Relaxed structures: SrCaHf2O6

Hydrostatic pressure was applied to SrCaHf2O6. The atoms and the lattice relaxed at each pressure.

SrCaHf2O6 (P4/mmm), at 2 GPa, relaxed in LDA (VASP):
{"group": "P4/mmm", "cell": {"a": 5.705, "c": 4.034}, "sites": [["Ca", "1a", 0, 0, 0], ["Hf", "2e", 0, 0.5, 0.5], ["O", "2f", 0, 0.5, 0], ["O", "4k", 0.2485, 0.2485, 0.5], ["Sr", "1c", 0.5, 0.5, 0]]}

SrCaHf2O6 (P4/mmm), at 4 GPa, relaxed in LDA (VASP):
{"group": "P4/mmm", "cell": {"a": 5.687, "c": 4.02}, "sites": [["Ca", "1a", 0, 0, 0], ["Hf", "2e", 0, 0.5, 0.5], ["O", "2f", 0, 0.5, 0], ["O", "4k", 0.2485, 0.2485, 0.5], ["Sr", "1c", 0.5, 0.5, 0]]}

SrCaHf2O6 (P4/mmm), at 6 GPa, relaxed in LDA (VASP):
{"group": "P4/mmm", "cell": {"a": 5.669, "c": 4.008}, "sites": [["Ca", "1a", 0, 0, 0], ["Hf", "2e", 0, 0.5, 0.5], ["O", "2f", 0, 0.5, 0], ["O", "4k", 0.2484, 0.2484, 0.5], ["Sr", "1c", 0.5, 0.5, 0]]}

SrCaHf2O6 (P4/mmm), at 8 GPa, relaxed in LDA (VASP):
{"group": "P4/mmm", "cell": {"a": 5.651, "c": 3.996}, "sites": [["Ca", "1a", 0, 0, 0], ["Hf", "2e", 0, 0.5, 0.5], ["O", "2f", 0, 0.5, 0], ["O", "4k", 0.2483, 0.2483, 0.5], ["Sr", "1c", 0.5, 0.5, 0]]}
